Relaxed structures: BaZn2Sb2

Films of BaZn2Sb2 with (010) faces were cut to different thicknesses. Each has the bulk's composition, and bare surfaces. The in-plane lattice was held at the bulk's, and all atoms relaxed.

BaZn2Sb2 (Pnma), relaxed in r2SCAN:
{"group": "Pnma", "cell": {"a": 10.648, "b": 4.527, "c": 11.594}, "sites": [["Ba", "4c", 0.2455, 0.25, 0.8244], ["Sb", "4c", 0.0225, 0.75, 0.6596], ["Sb", "4c", 0.1488, 0.75, 0.0385], ["Zn", "4c", 0.0502, 0.25, 0.1206], ["Zn", "4c", 0.1003, 0.25, 0.5501]]}

BaZn2Sb2 (Pnma), relaxed in PBEsol:
{"group": "Pnma", "cell": {"a": 10.401, "b": 4.495, "c": 11.474}, "sites": [["Ba", "4c", 0.2459, 0.25, 0.8219], ["Sb", "4c", 0.0279, 0.75, 0.6616], ["Sb", "4c", 0.1488, 0.75, 0.0359], ["Zn", "4c", 0.0542, 0.25, 0.1216], ["Zn", "4c", 0.0965, 0.25, 0.5466]]}

BaZn2Sb2 (Pnma), relaxed in r2SCAN+D3(BJ):
{"group": "Pnma", "cell": {"a": 10.524, "b": 4.497, "c": 11.537}, "sites": [["Ba", "4c", 0.2449, 0.25, 0.8231], ["Sb", "4c", 0.0242, 0.75, 0.6611], ["Sb", "4c", 0.1498, 0.75, 0.0375], ["Zn", "4c", 0.0516, 0.25, 0.1202], ["Zn", "4c", 0.0978, 0.25, 0.5488]]}

The (010) surface of BaZn2Sb2 (Pnma), 4.5 Å film, relaxed in r2SCAN:
20
Lattice="11.593 0 0 0 10.6453 0 0 0 15.2475" pbc="T T F"
Sb 0.406 1.427 6.194
Sb 5.391 6.749 6.194
Sb 7.556 0.297 6.499
Sb 9.833 5.62 6.499
Ba 3.529 2.64 6.725
Ba 2.267 7.963 6.725
Zn 0.286 4.001 6.807
Zn 5.51 9.324 6.807
Zn 7.304 5.085 6.974
Zn 10.086 10.408 6.974
Zn 1.507 0.238 8.274
Zn 4.289 5.56 8.274
Zn 6.083 1.322 8.44
Zn 11.307 6.644 8.44
Ba 9.326 2.683 8.522
Ba 8.064 8.005 8.522
Sb 1.76 5.026 8.749
Sb 4.037 10.348 8.749
Sb 6.202 3.896 9.053
Sb 11.187 9.219 9.053

The (010) surface of BaZn2Sb2 (Pnma), 4.5 Å film, relaxed in PBEsol:
20
Lattice="11.474 0 0 0 10.4004 0 0 0 15.2475" pbc="T T F"
Sb 0.442 1.364 6.177
Sb 5.295 6.564 6.177
Sb 7.468 0.321 6.448
Sb 9.743 5.522 6.448
Ba 3.513 2.582 6.769
Zn 0.316 3.927 6.791
Ba 2.224 7.782 6.769
Zn 5.421 9.127 6.791
Zn 7.236 4.947 6.938
Zn 9.975 10.148 6.938
Zn 1.499 0.253 8.31
Zn 4.238 5.453 8.31
Zn 6.053 1.274 8.457
Ba 9.25 2.618 8.478
Zn 11.158 6.474 8.457
Ba 7.961 7.819 8.478
Sb 1.731 4.879 8.8
Sb 4.006 10.079 8.8
Sb 6.179 3.837 9.07
Sb 11.032 9.037 9.07

The (010) surface of BaZn2Sb2 (Pnma), 6.7 Å film, relaxed in r2SCAN:
30
Lattice="11.593 0 0 0 10.6453 0 0 0 17.4951" pbc="T T F"
Sb 7.471 0.4 6.315
Sb 0.57 1.407 6.298
Sb 9.918 5.723 6.315
Sb 5.226 6.729 6.298
Ba 3.811 2.62 6.628
Ba 1.985 7.942 6.628
Zn 0.195 3.954 6.731
Zn 7.378 5.213 6.735
Zn 5.602 9.277 6.731
Zn 10.012 10.535 6.735
Zn 1.323 0.639 8.748
Zn 6.523 0.917 8.748
Ba 9.403 2.71 8.748
Sb 6.235 3.801 8.748
Sb 1.839 4.987 8.748
Zn 4.473 5.962 8.748
Zn 10.866 6.24 8.748
Ba 7.986 8.032 8.748
Sb 11.154 9.124 8.748
Sb 3.958 10.31 8.748
Zn 0.195 3.954 10.764
Zn 7.378 5.213 10.76
Zn 5.602 9.277 10.764
Zn 10.012 10.535 10.76
Ba 3.811 2.62 10.867
Ba 1.985 7.942 10.867
Sb 7.471 0.4 11.18
Sb 0.57 1.407 11.197
Sb 9.918 5.723 11.18
Sb 5.226 6.729 11.197

The (010) surface of BaZn2Sb2 (Pnma), 6.7 Å film, relaxed in PBEsol:
30
Lattice="11.474 0 0 0 10.4004 0 0 0 17.4951" pbc="T T F"
Sb 7.381 0.442 6.31
Sb 0.577 1.335 6.297
Sb 9.83 5.643 6.31
Sb 5.16 6.535 6.297
Ba 3.759 2.575 6.665
Zn 0.212 3.873 6.715
Zn 7.326 5.059 6.724
Ba 1.978 7.775 6.665
Zn 5.525 9.073 6.715
Zn 9.885 10.259 6.724
Zn 1.325 0.653 8.748
Zn 6.451 0.884 8.748
Ba 9.334 2.637 8.748
Sb 6.177 3.719 8.748
Sb 1.826 4.854 8.748
Zn 4.412 5.854 8.748
Zn 10.76 6.084 8.748
Ba 7.877 7.838 8.748
Sb 11.034 8.92 8.748
Sb 3.911 10.054 8.748
Ba 3.759 2.575 10.83
Zn 0.212 3.873 10.78
Zn 7.326 5.059 10.771
Ba 1.978 7.775 10.83
Zn 5.525 9.073 10.78
Zn 9.885 10.259 10.771
Sb 7.381 0.442 11.185
Sb 0.577 1.335 11.198
Sb 9.83 5.643 11.185
Sb 5.16 6.535 11.198

The (010) surface of BaZn2Sb2 (Pnma), 9.0 Å film, relaxed in r2SCAN:
40
Lattice="11.593 0 0 0 10.6453 0 0 0 19.7426" pbc="T T F"
Sb 0.537 1.315 6.253
Sb 5.259 6.638 6.253
Sb 7.489 0.311 6.474
Sb 9.901 5.634 6.474
Ba 3.772 2.683 6.624
Ba 2.025 8.006 6.624
Zn 0.213 3.876 6.678
Zn 5.583 9.199 6.678
Zn 7.363 5.09 6.805
Zn 10.026 10.413 6.805
Sb 1.86 5.039 8.571
Sb 3.937 10.361 8.571
Zn 1.342 0.533 8.67
Ba 9.445 2.626 8.716
Zn 4.455 5.856 8.67
Ba 7.944 7.948 8.716
Zn 6.405 0.958 8.835
Sb 6.222 3.694 8.801
Zn 10.985 6.281 8.835
Sb 11.167 9.016 8.801
Sb 0.426 1.629 10.941
Zn 0.608 4.365 10.907
Sb 5.371 6.952 10.941
Zn 5.188 9.687 10.907
Ba 3.649 2.697 11.026
Ba 2.148 8.02 11.026
Zn 7.138 4.79 11.073
Zn 10.251 10.112 11.073
Sb 7.656 0.284 11.172
Sb 9.733 5.607 11.172
Zn 1.567 0.233 12.938
Zn 4.23 5.555 12.938
Zn 6.01 1.446 13.064
Ba 9.568 2.64 13.119
Zn 11.38 6.769 13.064
Ba 7.821 7.962 13.119
Sb 1.692 5.011 13.269
Sb 4.104 10.334 13.269
Sb 6.334 4.007 13.49
Sb 11.056 9.33 13.49

The (010) surface of BaZn2Sb2 (Pnma), 9.0 Å film, relaxed in PBEsol:
40
Lattice="11.474 0 0 0 10.4004 0 0 0 19.7426" pbc="T T F"
Sb 0.558 1.235 6.243
Sb 5.179 6.435 6.243
Sb 7.397 0.342 6.487
Sb 9.814 5.542 6.487
Ba 3.738 2.63 6.658
Zn 0.224 3.776 6.665
Ba 1.999 7.83 6.658
Zn 5.513 8.976 6.665
Zn 7.304 4.95 6.804
Zn 9.907 10.15 6.804
Sb 1.849 4.897 8.573
Sb 3.888 10.098 8.573
Zn 1.342 0.54 8.672
Ba 9.356 2.565 8.734
Zn 4.395 5.74 8.672
Ba 7.855 7.765 8.734
Sb 6.159 3.612 8.815
Sb 11.052 8.813 8.815
Zn 6.327 0.91 8.855
Zn 10.884 6.111 8.855
Sb 0.422 1.588 10.927
Zn 0.59 4.29 10.887
Sb 5.315 6.788 10.927
Zn 5.147 9.49 10.887
Ba 3.619 2.635 11.008
Ba 2.118 7.836 11.008
Zn 7.079 4.66 11.071
Zn 10.132 9.86 11.071
Sb 7.586 0.303 11.169
Sb 9.625 5.503 11.169
Zn 1.567 0.25 12.938
Zn 4.17 5.451 12.938
Zn 5.961 1.425 13.078
Ba 9.475 2.571 13.084
Zn 11.25 6.625 13.078
Ba 7.736 7.771 13.084
Sb 1.66 4.858 13.256
Sb 4.077 10.058 13.256
Sb 6.295 3.965 13.5
Sb 10.916 9.165 13.5

The (010) surface of BaZn2Sb2 (Pnma), 9.0 Å film, relaxed in r2SCAN+D3(BJ):
40
Lattice="11.5371 0 0 0 10.5234 0 0 0 19.7426" pbc="T T F"
Sb 0.554 1.28 6.235
Sb 5.215 6.542 6.235
Sb 7.447 0.321 6.472
Sb 9.858 5.583 6.472
Ba 3.789 2.661 6.607
Ba 1.98 7.923 6.607
Zn 0.224 3.829 6.67
Zn 5.544 9.091 6.67
Zn 7.332 5.023 6.795
Zn 9.974 10.285 6.795
Sb 1.854 4.972 8.574
Sb 3.915 10.234 8.574
Zn 1.342 0.532 8.662
Ba 9.415 2.594 8.728
Zn 4.427 5.793 8.662
Ba 7.891 7.855 8.728
Zn 6.374 0.941 8.84
Sb 6.204 3.657 8.813
Zn 10.932 6.203 8.84
Sb 11.102 8.918 8.813
Sb 0.436 1.605 10.93
Zn 0.605 4.321 10.902
Sb 5.333 6.867 10.93
Zn 5.163 9.582 10.902
Ba 3.646 2.668 11.015
Ba 2.122 7.93 11.015
Zn 7.111 4.73 11.08
Zn 10.195 9.992 11.08
Sb 7.623 0.289 11.169
Sb 9.683 5.551 11.169
Zn 1.563 0.238 12.947
Zn 4.206 5.5 12.947
Zn 5.993 1.432 13.072
Ba 9.557 2.601 13.136
Zn 11.313 6.694 13.072
Ba 7.748 7.862 13.136
Sb 1.679 4.94 13.271
Sb 4.09 10.202 13.271
Sb 6.322 3.982 13.508
Sb 10.983 9.244 13.508
